Relaxed structures: InP

Films of InP with (100) faces were cut to different thicknesses. Each has the bulk's composition, and bare surfaces. The in-plane lattice was held at the bulk's, and all atoms relaxed.

InP (P42/mnm), relaxed in r2SCAN+D3(BJ)-ATM:
{"group": "P4_2/mnm", "cell": {"a": 7.17, "c": 4.177}, "sites": [["In", "4f", 0.1777, 0.1777, 0], ["P", "4g", 0.182, 0.818, 0]]}

The (100) surface of InP (P42/mnm), 7.2 Å film, relaxed in HSE06:
8
Lattice="7.2001 0 0 0 4.1791 0 0 0 17.6177" pbc="T T F"
P 2.234 2.09 6.387
In 4.596 2.09 7.053
In 1.361 0 7.532
P 5.928 0 7.451
In 5.839 0 10.086
P 1.272 0 10.166
In 2.604 2.09 10.565
P 4.967 2.09 11.231

The (100) surface of InP (P42/mnm), 7.2 Å film, relaxed in PBEsol:
8
Lattice="7.1743 0 0 0 4.1631 0 0 0 17.6177" pbc="T T F"
P 2.22 2.082 6.397
In 4.573 2.082 7.089
P 5.925 0 7.431
In 1.375 0 7.573
In 5.799 0 10.045
P 1.249 0 10.187
In 2.601 2.082 10.528
P 4.955 2.082 11.22

The (100) surface of InP (P42/mnm), 7.2 Å film, relaxed in r2SCAN:
8
Lattice="7.2023 0 0 0 4.1866 0 0 0 17.6177" pbc="T T F"
P 2.224 2.093 6.386
In 4.588 2.093 7.054
P 5.925 0 7.439
In 1.358 0 7.538
In 5.844 0 10.08
P 1.278 0 10.178
In 2.614 2.093 10.563
P 4.978 2.093 11.232

The (100) surface of InP (P42/mnm), 7.2 Å film, relaxed in r2SCAN+D3(BJ)-ATM:
8
Lattice="7.1703 0 0 0 4.1766 0 0 0 17.6177" pbc="T T F"
P 2.203 2.088 6.38
In 4.56 2.088 7.056
P 5.892 0 7.445
In 1.35 0 7.539
In 5.82 0 10.079
P 1.278 0 10.173
In 2.61 2.088 10.562
P 4.967 2.088 11.238

The (100) surface of InP (P42/mnm), 10.8 Å film, relaxed in HSE06:
12
Lattice="7.2001 0 0 0 4.1791 0 0 0 21.2048" pbc="T T F"
P 2.249 2.09 6.32
In 4.587 2.09 7.071
In 1.418 0 7.501
P 5.945 0 7.481
P 1.378 0 10.115
In 6.006 0 10.088
In 2.406 2.09 11.116
P 4.978 2.09 11.09
P 2.345 2.09 13.724
In 5.018 2.09 13.704
In 0.987 0 14.134
P 5.849 0 14.885

The (100) surface of InP (P42/mnm), 10.8 Å film, relaxed in PBEsol:
12
Lattice="7.1743 0 0 0 4.1631 0 0 0 21.2048" pbc="T T F"
P 2.239 2.082 6.341
In 4.568 2.082 7.118
In 1.431 0 7.543
P 5.943 0 7.475
P 1.355 0 10.139
In 5.968 0 10.071
In 2.381 2.082 11.134
P 4.942 2.082 11.066
P 2.356 2.082 13.73
In 5.018 2.082 13.662
In 0.981 0 14.086
P 5.827 0 14.863

The (100) surface of InP (P42/mnm), 10.8 Å film, relaxed in r2SCAN:
12
Lattice="7.2023 0 0 0 4.1866 0 0 0 21.2048" pbc="T T F"
P 2.245 2.093 6.324
In 4.583 2.093 7.082
In 1.419 0 7.507
P 5.946 0 7.468
P 1.384 0 10.125
In 6.011 0 10.08
In 2.41 2.093 11.125
P 4.985 2.093 11.08
P 2.345 2.093 13.736
In 5.02 2.093 13.698
In 0.982 0 14.123
P 5.846 0 14.881

The (100) surface of InP (P42/mnm), 10.8 Å film, relaxed in r2SCAN+D3(BJ)-ATM:
12
Lattice="7.1703 0 0 0 4.1766 0 0 0 21.2048" pbc="T T F"
P 2.227 2.088 6.325
In 4.556 2.088 7.097
In 1.411 0 7.512
P 5.916 0 7.481
P 1.39 0 10.122
In 5.993 0 10.085
In 2.408 2.088 11.119
P 4.975 2.088 11.082
P 2.33 2.088 13.723
In 4.996 2.088 13.692
In 0.971 0 14.108
P 5.812 0 14.88

The (100) surface of InP (P42/mnm), 14.3 Å film, relaxed in HSE06:
16
Lattice="7.2001 0 0 0 4.1791 0 0 0 24.792" pbc="T T F"
P 2.168 2.09 6.302
In 4.504 2.09 7.064
In 1.339 0 7.485
P 5.861 0 7.485
P 1.312 0 10.098
In 5.948 0 10.094
In 2.3 2.09 11.129
P 4.893 2.09 11.077
P 2.307 2.09 13.715
In 4.9 2.09 13.663
In 1.252 0 14.698
P 5.888 0 14.694
P 1.339 0 17.307
In 5.861 0 17.307
In 2.696 2.09 17.728
P 5.032 2.09 18.49

The (100) surface of InP (P42/mnm), 14.3 Å film, relaxed in PBEsol:
16
Lattice="7.1743 0 0 0 4.1631 0 0 0 24.792" pbc="T T F"
P 2.151 2.082 6.322
In 4.475 2.082 7.118
In 1.342 0 7.526
P 5.848 0 7.494
P 1.293 0 10.122
In 5.912 0 10.092
In 2.278 2.082 11.148
P 4.859 2.082 11.069
In 4.896 2.082 13.644
P 2.316 2.082 13.723
In 1.262 0 14.7
P 5.881 0 14.67
P 1.326 0 17.298
In 5.832 0 17.266
In 2.699 2.082 17.674
P 5.023 2.082 18.47

The (100) surface of InP (P42/mnm), 14.3 Å film, relaxed in r2SCAN:
16
Lattice="7.2023 0 0 0 4.1866 0 0 0 24.792" pbc="T T F"
P 2.161 2.093 6.304
In 4.496 2.093 7.074
In 1.336 0 7.49
P 5.858 0 7.474
P 1.314 0 10.107
In 5.95 0 10.087
In 2.298 2.093 11.138
P 4.894 2.093 11.065
P 2.308 2.093 13.727
In 4.904 2.093 13.654
In 1.252 0 14.705
P 5.888 0 14.685
P 1.344 0 17.318
In 5.866 0 17.302
In 2.707 2.093 17.718
P 5.042 2.093 18.488

The (100) surface of InP (P42/mnm), 14.3 Å film, relaxed in r2SCAN+D3(BJ)-ATM:
16
Lattice="7.1703 0 0 0 4.1766 0 0 0 24.792" pbc="T T F"
P 2.14 2.088 6.313
In 4.466 2.088 7.097
In 1.324 0 7.503
P 5.824 0 7.494
P 1.316 0 10.112
In 5.928 0 10.1
In 2.291 2.088 11.14
P 4.879 2.088 11.072
P 2.292 2.088 13.72
In 4.879 2.088 13.652
In 1.242 0 14.692
P 5.854 0 14.68
P 1.346 0 17.298
In 5.846 0 17.289
In 2.705 2.088 17.695
P 5.03 2.088 18.479

The (100) surface of InP (P42/mnm), 17.9 Å film, relaxed in HSE06:
20
Lattice="7.2001 0 0 0 4.1791 0 0 0 28.3792" pbc="T T F"
P 2.214 2.09 6.294
In 4.549 2.09 7.058
In 1.385 0 7.477
P 5.906 0 7.481
P 1.359 0 10.09
In 5.996 0 10.09
In 2.345 2.09 11.123
P 4.941 2.09 11.075
P 2.352 2.09 13.707
In 4.934 2.09 13.662
In 1.334 0 14.717
P 5.952 0 14.672
P 1.341 0 17.304
In 5.945 0 17.256
In 2.396 2.09 18.29
P 4.959 2.09 18.29
P 2.306 2.09 20.898
In 4.985 2.09 20.902
In 0.949 0 21.322
P 5.814 0 22.085

The (100) surface of InP (P42/mnm), 17.9 Å film, relaxed in PBEsol:
20
Lattice="7.1743 0 0 0 4.1631 0 0 0 28.3792" pbc="T T F"
P 2.201 2.082 6.321
In 4.525 2.082 7.118
In 1.392 0 7.524
P 5.897 0 7.498
P 1.345 0 10.119
In 5.963 0 10.096
In 2.328 2.082 11.148
P 4.911 2.082 11.077
P 2.361 2.082 13.721
In 4.932 2.082 13.654
In 1.345 0 14.726
P 5.948 0 14.659
In 5.915 0 17.231
P 1.324 0 17.302
In 2.376 2.082 18.283
P 4.932 2.082 18.26
P 2.31 2.082 20.881
In 4.979 2.082 20.855
In 0.937 0 21.261
P 5.788 0 22.059

The (100) surface of InP (P42/mnm), 17.9 Å film, relaxed in r2SCAN:
20
Lattice="7.2023 0 0 0 4.1866 0 0 0 28.3792" pbc="T T F"
P 2.208 2.093 6.298
In 4.543 2.093 7.068
In 1.383 0 7.483
P 5.905 0 7.47
P 1.363 0 10.1
In 5.999 0 10.083
In 2.345 2.093 11.133
P 4.944 2.093 11.064
P 2.359 2.093 13.719
In 4.944 2.093 13.653
In 1.342 0 14.726
P 5.96 0 14.66
In 5.947 0 17.246
P 1.343 0 17.315
In 2.398 2.093 18.296
P 4.964 2.093 18.279
P 2.304 2.093 20.909
In 4.984 2.093 20.896
In 0.942 0 21.311
P 5.809 0 22.082

The (100) surface of InP (P42/mnm), 17.9 Å film, relaxed in r2SCAN+D3(BJ)-ATM:
20
Lattice="7.1703 0 0 0 4.1766 0 0 0 28.3792" pbc="T T F"
P 2.188 2.088 6.313
In 4.513 2.088 7.098
In 1.372 0 7.502
P 5.871 0 7.498
P 1.368 0 10.111
In 5.98 0 10.103
In 2.342 2.088 11.141
P 4.932 2.088 11.078
P 2.346 2.088 13.719
In 4.922 2.088 13.659
In 1.337 0 14.72
P 5.931 0 14.66
In 5.927 0 17.238
P 1.347 0 17.301
In 2.395 2.088 18.276
P 4.953 2.088 18.268
P 2.286 2.088 20.881
In 4.957 2.088 20.877
In 0.928 0 21.281
P 5.773 0 22.066
